Relaxed structures: In5N4P

A uniaxial stress strained In5N4P along [0001]. Positive strain is tensile. Indices refer to the conventional cell of the ordered crystal (R3m). The atoms and the rest of the lattice relaxed, so that the only stress is the imposed one.

In5N4P (R3m), relaxed in r2SCAN+D4:
{"group": "R3m", "cell": {"a": 3.624, "c": 45.355}, "sites": [["In", "3a", 0, 0, 0.0003], ["In", "3a", 0, 0, 0.2091], ["In", "3a", 0, 0, 0.3958], ["In", "3a", 0, 0, 0.6047], ["In", "3a", 0, 0, 0.7916], ["N", "3a", 0, 0, 0.0481], ["N", "3a", 0, 0, 0.2563], ["N", "3a", 0, 0, 0.4439], ["N", "3a", 0, 0, 0.6522], ["P", "3a", 0, 0, 0.848]]}

In5N4P (R3m), relaxed in HSE06:
{"group": "R3m", "cell": {"a": 3.625, "c": 45.35}, "sites": [["In", "3a", 0, 0, 0.2083], ["In", "3a", 0, 0, 0.3954], ["In", "3a", 0, 0, 0.6041], ["In", "3a", 0, 0, 0.791], ["In", "3a", 0, 0, 0.9997], ["N", "3a", 0, 0, 0.3479], ["N", "3a", 0, 0, 0.5561], ["N", "3a", 0, 0, 0.7438], ["N", "3a", 0, 0, 0.9519], ["P", "3a", 0, 0, 0.1519]]}

In5N4P (R3m), -0.75% uniaxial strain along [0001], relaxed in r2SCAN:
{"group": "R3m", "cell": {"a": 3.642, "c": 45.131}, "sites": [["In", "3a", 0, 0, 0.0002], ["In", "3a", 0, 0, 0.209], ["In", "3a", 0, 0, 0.3957], ["In", "3a", 0, 0, 0.6046], ["In", "3a", 0, 0, 0.7915], ["N", "3a", 0, 0, 0.0482], ["N", "3a", 0, 0, 0.2564], ["N", "3a", 0, 0, 0.444], ["N", "3a", 0, 0, 0.6523], ["P", "3a", 0, 0, 0.8481]]}

In5N4P (R3m), -0.75% uniaxial strain along [0001], relaxed in PBEsol:
{"group": "R3m", "cell": {"a": 3.626, "c": 45.076}, "sites": [["In", "3a", 0, 0, 0.0002], ["In", "3a", 0, 0, 0.2092], ["In", "3a", 0, 0, 0.3957], ["In", "3a", 0, 0, 0.6047], ["In", "3a", 0, 0, 0.7914], ["N", "3a", 0, 0, 0.0482], ["N", "3a", 0, 0, 0.2564], ["N", "3a", 0, 0, 0.4439], ["N", "3a", 0, 0, 0.6523], ["P", "3a", 0, 0, 0.8479]]}

In5N4P (R3m), -0.75% uniaxial strain along [0001], relaxed in r2SCAN+D4:
{"group": "R3m", "cell": {"a": 3.632, "c": 45.015}, "sites": [["In", "3a", 0, 0, 0.2085], ["In", "3a", 0, 0, 0.3954], ["In", "3a", 0, 0, 0.6043], ["In", "3a", 0, 0, 0.791], ["In", "3a", 0, 0, 0.9998], ["N", "3a", 0, 0, 0.3477], ["N", "3a", 0, 0, 0.556], ["N", "3a", 0, 0, 0.7436], ["N", "3a", 0, 0, 0.9518], ["P", "3a", 0, 0, 0.152]]}

In5N4P (R3m), -0.75% uniaxial strain along [0001], relaxed in HSE06:
{"group": "R3m", "cell": {"a": 3.632, "c": 45.01}, "sites": [["In", "3a", 0, 0, "5/24"], ["In", "3a", 0, 0, 0.3955], ["In", "3a", 0, 0, 0.6042], ["In", "3a", 0, 0, 0.7911], ["In", "3a", 0, 0, 0.9998], ["N", "3a", 0, 0, 0.3477], ["N", "3a", 0, 0, 0.556], ["N", "3a", 0, 0, 0.7436], ["N", "3a", 0, 0, 0.9518], ["P", "3a", 0, 0, 0.1518]]}

In5N4P (R3m), -1.5% uniaxial strain along [0001], relaxed in r2SCAN:
{"group": "R3m", "cell": {"a": 3.65, "c": 44.79}, "sites": [["In", "3a", 0, 0, 0.2086], ["In", "3a", 0, 0, 0.3955], ["In", "3a", 0, 0, 0.6044], ["In", "3a", 0, 0, 0.7912], ["In", "3a", 0, 0, 0.9999], ["N", "3a", 0, 0, 0.3475], ["N", "3a", 0, 0, 0.5559], ["N", "3a", 0, 0, 0.7435], ["N", "3a", 0, 0, 0.9516], ["P", "3a", 0, 0, 0.1518]]}

In5N4P (R3m), -1.5% uniaxial strain along [0001], relaxed in PBEsol:
{"group": "R3m", "cell": {"a": 3.634, "c": 44.735}, "sites": [["In", "3a", 0, 0, 0.0001], ["In", "3a", 0, 0, 0.209], ["In", "3a", 0, 0, 0.3956], ["In", "3a", 0, 0, 0.6046], ["In", "3a", 0, 0, 0.7913], ["N", "3a", 0, 0, 0.0484], ["N", "3a", 0, 0, 0.2566], ["N", "3a", 0, 0, 0.444], ["N", "3a", 0, 0, 0.6525], ["P", "3a", 0, 0, 0.848]]}

In5N4P (R3m), -1.5% uniaxial strain along [0001], relaxed in r2SCAN+D4:
{"group": "R3m", "cell": {"a": 3.639, "c": 44.675}, "sites": [["In", "3a", 0, 0, 0.0001], ["In", "3a", 0, 0, 0.2088], ["In", "3a", 0, 0, 0.3956], ["In", "3a", 0, 0, 0.6045], ["In", "3a", 0, 0, 0.7914], ["N", "3a", 0, 0, 0.0484], ["N", "3a", 0, 0, 0.2566], ["N", "3a", 0, 0, 0.4441], ["N", "3a", 0, 0, 0.6525], ["P", "3a", 0, 0, 0.8481]]}

In5N4P (R3m), -1.5% uniaxial strain along [0001], relaxed in HSE06:
{"group": "R3m", "cell": {"a": 3.64, "c": 44.67}, "sites": [["In", "3a", 0, 0, 0.0001], ["In", "3a", 0, 0, 0.2087], ["In", "3a", 0, 0, 0.3957], ["In", "3a", 0, 0, 0.6044], ["In", "3a", 0, 0, 0.7916], ["N", "3a", 0, 0, 0.0483], ["N", "3a", 0, 0, 0.2565], ["N", "3a", 0, 0, 0.4441], ["N", "3a", 0, 0, 0.6524], ["P", "3a", 0, 0, 0.8482]]}

In5N4P (R3m), -2.25% uniaxial strain along [0001], relaxed in r2SCAN:
{"group": "R3m", "cell": {"a": 3.657, "c": 44.449}, "sites": [["In", "3a", 0, 0, 0.2087], ["In", "3a", 0, 0, 0.3955], ["In", "3a", 0, 0, 0.6043], ["In", "3a", 0, 0, 0.7913], ["In", "3a", 0, 0, 0], ["N", "3a", 0, 0, 0.0485], ["N", "3a", 0, 0, 0.2567], ["N", "3a", 0, 0, 0.4442], ["N", "3a", 0, 0, 0.6526], ["P", "3a", 0, 0, 0.8482]]}

In5N4P (R3m), -2.25% uniaxial strain along [0001], relaxed in PBEsol:
{"group": "R3m", "cell": {"a": 3.641, "c": 44.395}, "sites": [["In", "3a", 0, 0, 0.2088], ["In", "3a", 0, 0, 0.3956], ["In", "3a", 0, 0, 0.6046], ["In", "3a", 0, 0, 0.7911], ["In", "3a", 0, 0, 0], ["N", "3a", 0, 0, 0.3474], ["N", "3a", 0, 0, 0.5559], ["N", "3a", 0, 0, 0.7433], ["N", "3a", 0, 0, 0.9515], ["P", "3a", 0, 0, 0.152]]}

In5N4P (R3m), -2.25% uniaxial strain along [0001], relaxed in r2SCAN+D4:
{"group": "R3m", "cell": {"a": 3.647, "c": 44.334}, "sites": [["In", "3a", 0, 0, 0], ["In", "3a", 0, 0, 0.2087], ["In", "3a", 0, 0, 0.3957], ["In", "3a", 0, 0, 0.6045], ["In", "3a", 0, 0, 0.7913], ["N", "3a", 0, 0, 0.3474], ["N", "3a", 0, 0, 0.5558], ["N", "3a", 0, 0, 0.7433], ["N", "3a", 0, 0, 0.9515], ["P", "3a", 0, 0, 0.1518]]}

In5N4P (R3m), -2.25% uniaxial strain along [0001], relaxed in HSE06:
{"group": "R3m", "cell": {"a": 3.647, "c": 44.33}, "sites": [["In", "3a", 0, 0, 0.2086], ["In", "3a", 0, 0, 0.3956], ["In", "3a", 0, 0, 0.6043], ["In", "3a", 0, 0, 0.7915], ["In", "3a", 0, 0, 0], ["N", "3a", 0, 0, 0.0484], ["N", "3a", 0, 0, 0.2566], ["N", "3a", 0, 0, 0.4442], ["N", "3a", 0, 0, 0.6525], ["P", "3a", 0, 0, 0.8483]]}

In5N4P (R3m), -2.25% uniaxial strain along [0001], other dimensions held, relaxed in r2SCAN:
{"group": "R3m", "cell": {"a": 3.635, "c": 44.449}, "sites": [["In", "3a", 0, 0, 0.0001], ["In", "3a", 0, 0, 0.2088], ["In", "3a", 0, 0, 0.3955], ["In", "3a", 0, 0, 0.6044], ["In", "3a", 0, 0, 0.7914], ["N", "3a", 0, 0, 0.0484], ["N", "3a", 0, 0, 0.2566], ["N", "3a", 0, 0, 0.4441], ["N", "3a", 0, 0, 0.6526], ["P", "3a", 0, 0, 0.8481]]}

In5N4P (R3m), -2.25% uniaxial strain along [0001], other dimensions held, relaxed in PBEsol:
{"group": "R3m", "cell": {"a": 3.619, "c": 44.395}, "sites": [["In", "3a", 0, 0, 0.0001], ["In", "3a", 0, 0, 0.209], ["In", "3a", 0, 0, 0.3955], ["In", "3a", 0, 0, 0.6045], ["In", "3a", 0, 0, 0.7912], ["N", "3a", 0, 0, 0.0485], ["N", "3a", 0, 0, 0.2567], ["N", "3a", 0, 0, 0.4441], ["N", "3a", 0, 0, 0.6526], ["P", "3a", 0, 0, 0.8479]]}

In5N4P (R3m), -2.25% uniaxial strain along [0001], other dimensions held, relaxed in r2SCAN+D4:
{"group": "R3m", "cell": {"a": 3.624, "c": 44.334}, "sites": [["In", "3a", 0, 0, 0.0001], ["In", "3a", 0, 0, 0.2088], ["In", "3a", 0, 0, 0.3955], ["In", "3a", 0, 0, 0.6044], ["In", "3a", 0, 0, 0.7914], ["N", "3a", 0, 0, 0.0485], ["N", "3a", 0, 0, 0.2567], ["N", "3a", 0, 0, 0.4441], ["N", "3a", 0, 0, 0.6526], ["P", "3a", 0, 0, 0.848]]}

In5N4P (R3m), -2.25% uniaxial strain along [0001], other dimensions held, relaxed in HSE06:
{"group": "R3m", "cell": {"a": 3.625, "c": 44.33}, "sites": [["In", "3a", 0, 0, 0.2085], ["In", "3a", 0, 0, 0.3957], ["In", "3a", 0, 0, 0.6044], ["In", "3a", 0, 0, 0.7913], ["In", "3a", 0, 0, 0], ["N", "3a", 0, 0, 0.3475], ["N", "3a", 0, 0, 0.5559], ["N", "3a", 0, 0, 0.7434], ["N", "3a", 0, 0, 0.9516], ["P", "3a", 0, 0, 0.1518]]}
